Relaxed structures: SrMg5In2

Films of SrMg5In2 with (010) faces were cut to different thicknesses. Each has the bulk's composition, and bare surfaces. Indices refer to the conventional cell of the ordered crystal (Immm). The in-plane lattice was held at the bulk's, and all atoms relaxed.

SrMg5In2 (Immm), relaxed in PBEsol (doubtful: it relaxed to a cell whose proportions differ from the given one's by over 8%):
{"group": "Immm", "cell": {"a": 4.3, "b": 8.684, "c": 11.123}, "sites": [["In", "4j", 0, 0.5, 0.2624], ["Mg", "2d", 0, 0.5, 0], ["Mg", "8l", 0, 0.1878, 0.3542], ["Sr", "2a", 0, 0, 0]]}

SrMg5In2 (Immm), relaxed in r2SCAN+D3(BJ):
{"group": "Immm", "cell": {"a": 4.554, "b": 8.46, "c": 10.834}, "sites": [["In", "4j", 0, 0.5, 0.263], ["Mg", "2d", 0, 0.5, 0], ["Mg", "8l", 0, 0.1802, 0.3495], ["Sr", "2a", 0, 0, 0]]}

The (010) surface of SrMg5In2 (Immm), 4.3 Å film, relaxed in r2SCAN:
8
Lattice="4.5931 0 0 0 10.9069 0 0 0 16.2617" pbc="T T F"
Mg 2.297 1.637 6.69
Mg 2.297 9.269 6.69
Mg 0 0 8.131
In 0 2.919 8.131
Sr 2.297 5.453 8.131
In 0 7.988 8.131
Mg 2.297 1.637 9.571
Mg 2.297 9.269 9.571

The (010) surface of SrMg5In2 (Immm), 4.3 Å film, relaxed in PBEsol:
8
Lattice="4.2999 0 0 0 11.1234 0 0 0 16.2617" pbc="T T F"
Mg 2.15 1.602 6.581
Mg 2.15 9.521 6.581
Mg 0 0 8.131
In 0 2.978 8.131
Sr 2.15 5.562 8.131
In 0 8.146 8.131
Mg 2.15 1.602 9.681
Mg 2.15 9.521 9.681

The (010) surface of SrMg5In2 (Immm), 4.3 Å film, relaxed in r2SCAN+D3(BJ):
8
Lattice="4.5536 0 0 0 10.8342 0 0 0 16.2617" pbc="T T F"
Mg 2.277 1.626 6.677
Mg 2.277 9.208 6.677
Mg 0 0 8.131
In 0 2.905 8.131
Sr 2.277 5.417 8.131
In 0 7.929 8.131
Mg 2.277 1.626 9.584
Mg 2.277 9.208 9.584

The (010) surface of SrMg5In2 (Immm), 8.7 Å film, relaxed in r2SCAN:
16
Lattice="4.5931 0 0 0 10.9069 0 0 0 20.6042" pbc="T T F"
Mg 2.297 1.584 6.757
Mg 2.297 9.322 6.757
In 0 2.892 8.027
In 0 8.015 8.027
Mg 0 0 8.204
Sr 2.297 5.453 8.396
Mg 2.297 1.73 9.753
Mg 2.297 9.177 9.753
Mg 0 3.723 10.851
Mg 0 7.184 10.851
Sr 0 0 12.209
Mg 2.297 5.453 12.401
In 2.297 2.561 12.577
In 2.297 8.346 12.577
Mg 0 3.869 13.847
Mg 0 7.038 13.847

The (010) surface of SrMg5In2 (Immm), 8.7 Å film, relaxed in PBEsol:
16
Lattice="4.2999 0 0 0 11.1234 0 0 0 20.6042" pbc="T T F"
Mg 2.15 1.534 6.6
Mg 2.15 9.589 6.6
In 0 2.954 7.991
In 0 8.169 7.991
Mg 0 0 8.238
Sr 2.15 5.562 8.356
Mg 2.15 1.694 9.787
Mg 2.15 9.429 9.787
Mg 0 3.868 10.817
Mg 0 7.256 10.817
Sr 0 0 12.248
Mg 2.15 5.562 12.366
In 2.15 2.608 12.613
In 2.15 8.516 12.613
Mg 0 4.028 14.004
Mg 0 7.096 14.004

The (010) surface of SrMg5In2 (Immm), 8.7 Å film, relaxed in r2SCAN+D3(BJ):
16
Lattice="4.5536 0 0 0 10.8342 0 0 0 20.6042" pbc="T T F"
Mg 2.277 1.574 6.753
Mg 2.277 9.26 6.753
In 0 2.88 8.035
In 0 7.954 8.035
Mg 0 0 8.216
Sr 2.277 5.417 8.398
Mg 2.277 1.713 9.753
Mg 2.277 9.121 9.753
Mg 0 3.704 10.851
Mg 0 7.13 10.851
Sr 0 0 12.206
Mg 2.277 5.417 12.388
In 2.277 2.537 12.57
In 2.277 8.297 12.57
Mg 0 3.843 13.851
Mg 0 6.991 13.851

The (010) surface of SrMg5In2 (Immm), 13.0 Å film, relaxed in r2SCAN:
24
Lattice="4.5931 0 0 0 10.9069 0 0 0 24.9466" pbc="T T F"
Mg 2.297 1.587 6.76
Mg 2.297 9.32 6.76
In 0 2.912 8.048
In 0 7.995 8.048
Mg 0 0 8.236
Sr 2.297 5.453 8.351
Mg 2.297 1.682 9.745
Mg 2.297 9.225 9.745
Mg 0 3.74 10.908
Mg 0 7.167 10.908
Sr 0 0 12.473
In 2.297 2.594 12.473
Mg 2.297 5.453 12.473
In 2.297 8.313 12.473
Mg 0 3.74 14.039
Mg 0 7.167 14.039
Mg 2.297 1.682 15.202
Mg 2.297 9.225 15.202
Sr 2.297 5.453 16.596
Mg 0 0 16.71
In 0 2.912 16.899
In 0 7.995 16.899
Mg 2.297 1.587 18.186
Mg 2.297 9.32 18.186

The (010) surface of SrMg5In2 (Immm), 13.0 Å film, relaxed in PBEsol:
24
Lattice="4.2999 0 0 0 11.1234 0 0 0 24.9466" pbc="T T F"
Mg 2.15 1.547 6.608
Mg 2.15 9.577 6.608
In 0 2.967 7.992
In 0 8.156 7.992
Mg 0 0 8.234
Sr 2.15 5.562 8.309
Mg 2.15 1.649 9.773
Mg 2.15 9.475 9.773
Mg 0 3.911 10.83
Mg 0 7.212 10.83
Sr 0 0 12.473
In 2.15 2.643 12.473
Mg 2.15 5.562 12.473
In 2.15 8.481 12.473
Mg 0 3.911 14.116
Mg 0 7.212 14.116
Mg 2.15 1.649 15.174
Mg 2.15 9.475 15.174
Sr 2.15 5.562 16.637
Mg 0 0 16.712
In 0 2.967 16.954
In 0 8.156 16.954
Mg 2.15 1.547 18.338
Mg 2.15 9.577 18.338

The (010) surface of SrMg5In2 (Immm), 13.0 Å film, relaxed in r2SCAN+D3(BJ):
24
Lattice="4.5536 0 0 0 10.8342 0 0 0 24.9466" pbc="T T F"
Mg 2.277 1.578 6.772
Mg 2.277 9.256 6.772
In 0 2.901 8.067
In 0 7.933 8.067
Mg 0 0 8.263
Sr 2.277 5.417 8.374
Mg 2.277 1.666 9.76
Mg 2.277 9.168 9.76
Mg 0 3.722 10.916
Mg 0 7.112 10.916
Sr 0 0 12.473
In 2.277 2.57 12.473
Mg 2.277 5.417 12.473
In 2.277 8.264 12.473
Mg 0 3.722 14.031
Mg 0 7.112 14.031
Mg 2.277 1.666 15.187
Mg 2.277 9.168 15.187
Sr 2.277 5.417 16.573
Mg 0 0 16.683
In 0 2.901 16.88
In 0 7.933 16.88
Mg 2.277 1.578 18.175
Mg 2.277 9.256 18.175
